Relaxed structures: C8H6N2O2S4

In C8H6N2O2S4 at 1.5 GPa, every S atom was replaced by Se or Te. Each began in the structure of C8H6N2O2S4, and the atoms and the lattice relaxed at 1.5 GPa within its symmetry.

C8H6N2O2S4 (P-1), at 1.5 GPa, relaxed in r2SCAN+D3(BJ):
{"group": "P-1", "cell": {"a": 4.602, "b": 5.349, "c": 10.15, "alpha": 83.19, "beta": 84.18, "gamma": 86.29}, "sites": [["C", "2i", 0.0538, 0.433, 0.7566], ["C", "2i", 0.2481, 0.0237, 0.8592], ["C", "2i", 0.4149, 0.4735, 0.5577], ["C", "2i", 0.4581, 0.2385, 0.6448], ["H", "2i", 0.0442, 0.9285, 0.8678], ["H", "2i", 0.2719, 0.0987, 0.9523], ["H", "2i", 0.4316, 0.8938, 0.8349], ["N", "2i", 0.2471, 0.2292, 0.7525], ["O", "2i", 0.3483, 0.9229, 0.3741], ["S", "2i", 0.1267, 0.6604, 0.6201], ["S", "2i", 0.2119, 0.5303, 0.1259]]}

C8H6N2O2S4 (P-1), at 1.5 GPa, relaxed in rVV10:
{"group": "P-1", "cell": {"a": 4.604, "b": 5.342, "c": 10.219, "alpha": 83.58, "beta": 83.81, "gamma": 86.19}, "sites": [["C", "2i", 0.0518, 0.4348, 0.7583], ["C", "2i", 0.2512, 0.0238, 0.8601], ["C", "2i", 0.4146, 0.4734, 0.5579], ["C", "2i", 0.4598, 0.239, 0.6446], ["H", "2i", 0.0462, 0.9272, 0.8697], ["H", "2i", 0.2757, 0.1002, 0.9531], ["H", "2i", 0.4366, 0.893, 0.8349], ["N", "2i", 0.2481, 0.23, 0.7536], ["O", "2i", 0.343, 0.9241, 0.3755], ["S", "2i", 0.1226, 0.6627, 0.6209], ["S", "2i", 0.214, 0.5267, 0.1223]]}

C8H6N2O2S4 (P-1), at 1.5 GPa, relaxed in HSE06+D3(BJ):
{"group": "P-1", "cell": {"a": 4.603, "b": 5.364, "c": 10.165, "alpha": 82.79, "beta": 83.99, "gamma": 85.58}, "sites": [["C", "2i", 0.055, 0.4347, 0.7555], ["C", "2i", 0.2486, 0.0254, 0.858], ["C", "2i", 0.4147, 0.4741, 0.5571], ["C", "2i", 0.4584, 0.2384, 0.6447], ["H", "2i", 0.0455, 0.9314, 0.8664], ["H", "2i", 0.2711, 0.0979, 0.9513], ["H", "2i", 0.4328, 0.8943, 0.8344], ["N", "2i", 0.2481, 0.2305, 0.7518], ["O", "2i", 0.3488, 0.923, 0.3742], ["S", "2i", 0.1252, 0.6611, 0.6193], ["S", "2i", 0.2093, 0.527, 0.1271]]}

C8H6N2O2Se4 (P-1), at 1.5 GPa, relaxed in r2SCAN+D3(BJ):
{"group": "P-1", "cell": {"a": 4.576, "b": 5.812, "c": 10.156, "alpha": 77.93, "beta": 88.88, "gamma": 82.6}, "sites": [["C", "2i", 0.0423, 0.4527, 0.749], ["C", "2i", 0.216, 0.0373, 0.8528], ["C", "2i", 0.4118, 0.481, 0.5542], ["C", "2i", 0.4329, 0.2515, 0.6467], ["H", "2i", 0.0056, 0.9694, 0.8503], ["H", "2i", 0.2442, 0.0824, 0.9501], ["H", "2i", 0.3951, 0.9066, 0.8341], ["N", "2i", 0.2221, 0.2483, 0.7474], ["O", "2i", 0.3856, 0.9179, 0.3629], ["Se", "2i", 0.1231, 0.7017, 0.6054], ["Se", "2i", 0.2269, 0.5103, 0.1248]]}

C8H6N2O2Se4 (P-1), at 1.5 GPa, relaxed in rVV10:
{"group": "P-1", "cell": {"a": 4.504, "b": 5.889, "c": 10.285, "alpha": 77.6, "beta": 89.32, "gamma": 82.29}, "sites": [["C", "2i", 0.0402, 0.4595, 0.75], ["C", "2i", 0.213, 0.0421, 0.8526], ["C", "2i", 0.4115, 0.4817, 0.5543], ["C", "2i", 0.4318, 0.2546, 0.6465], ["H", "2i", 0.0042, 0.0219, 0.1501], ["H", "2i", 0.2461, 0.0839, 0.9498], ["H", "2i", 0.3935, 0.9099, 0.8337], ["N", "2i", 0.2202, 0.2537, 0.748], ["O", "2i", 0.3852, 0.9179, 0.3631], ["Se", "2i", 0.1222, 0.7085, 0.6052], ["Se", "2i", 0.2266, 0.499, 0.1209]]}

C8H6N2O2Se4 (P-1), at 1.5 GPa, relaxed in HSE06+D3(BJ):
{"group": "P-1", "cell": {"a": 4.55, "b": 5.829, "c": 10.146, "alpha": 77.63, "beta": 88.85, "gamma": 82.2}, "sites": [["C", "2i", 0.0438, 0.4521, 0.7487], ["C", "2i", 0.2177, 0.0375, 0.8519], ["C", "2i", 0.4117, 0.4814, 0.5539], ["C", "2i", 0.4335, 0.2507, 0.6463], ["H", "2i", 0.007, 0.9698, 0.849], ["H", "2i", 0.2447, 0.0811, 0.9495], ["H", "2i", 0.3986, 0.9063, 0.8339], ["N", "2i", 0.2239, 0.2478, 0.747], ["O", "2i", 0.3852, 0.9175, 0.3644], ["Se", "2i", 0.1218, 0.7008, 0.6057], ["Se", "2i", 0.225, 0.5112, 0.1251]]}

C8H6N2O2Te4 (P-1), at 1.5 GPa, relaxed in r2SCAN+D3(BJ):
{"group": "P-1", "cell": {"a": 3.919, "b": 6.725, "c": 11.436, "alpha": 74.7, "beta": 88.96, "gamma": 81.74}, "sites": [["C", "2i", 0.0801, 0.511, 0.7544], ["C", "2i", 0.1872, 0.1306, 0.8397], ["C", "2i", 0.4145, 0.3023, 0.6429], ["C", "2i", 0.4159, 0.4956, 0.5533], ["H", "2i", 0.0827, 0.8918, 0.1508], ["H", "2i", 0.2866, 0.1434, 0.9256], ["H", "2i", 0.3353, 0.0003, 0.8136], ["N", "2i", 0.2197, 0.3187, 0.7447], ["O", "2i", 0.4264, 0.8663, 0.3674], ["Te", "2i", 0.1648, 0.7478, 0.6032], ["Te", "2i", 0.2386, 0.4269, 0.1111]]}

C8H6N2O2Te4 (P-1), at 1.5 GPa, relaxed in rVV10:
{"group": "P-1", "cell": {"a": 3.947, "b": 6.699, "c": 11.614, "alpha": 74.84, "beta": 88.8, "gamma": 81.99}, "sites": [["C", "2i", 0.0761, 0.5104, 0.7526], ["C", "2i", 0.191, 0.1269, 0.8385], ["C", "2i", 0.4153, 0.3008, 0.6421], ["C", "2i", 0.416, 0.4947, 0.5529], ["H", "2i", 0.077, 0.9001, 0.1514], ["H", "2i", 0.2877, 0.1435, 0.9232], ["H", "2i", 0.344, 0.996, 0.8136], ["N", "2i", 0.2191, 0.317, 0.7434], ["O", "2i", 0.4233, 0.8702, 0.3678], ["Te", "2i", 0.1621, 0.7516, 0.602], ["Te", "2i", 0.2414, 0.4257, 0.1121]]}

C8H6N2O2Te4 (P-1), at 1.5 GPa, relaxed in HSE06+D3(BJ):
{"group": "P-1", "cell": {"a": 3.831, "b": 6.689, "c": 11.318, "alpha": 74.55, "beta": 89.26, "gamma": 81.89}, "sites": [["C", "2i", 0.0961, 0.5141, 0.7586], ["C", "2i", 0.1925, 0.1326, 0.8439], ["C", "2i", 0.4145, 0.3022, 0.6445], ["C", "2i", 0.4156, 0.4964, 0.5538], ["H", "2i", 0.0839, 0.8876, 0.1444], ["H", "2i", 0.3019, 0.1442, 0.93], ["H", "2i", 0.3363, 0.0001, 0.8175], ["N", "2i", 0.2265, 0.3199, 0.7477], ["O", "2i", 0.4289, 0.8667, 0.3672], ["Te", "2i", 0.1725, 0.7496, 0.6047], ["Te", "2i", 0.242, 0.4242, 0.1097]]}
